Relaxed structures: Ag

In pure Ag, every Ag atom was replaced by Cu or Au. Each began in the structure of Ag, and the atoms and the lattice relaxed within its symmetry.

Cu (Fm-3m), relaxed in WC (Quantum ESPRESSO):
{"group": "Fm-3m", "cell": {"a": 3.569}, "sites": [["Cu", "4a", 0, 0, 0]]}
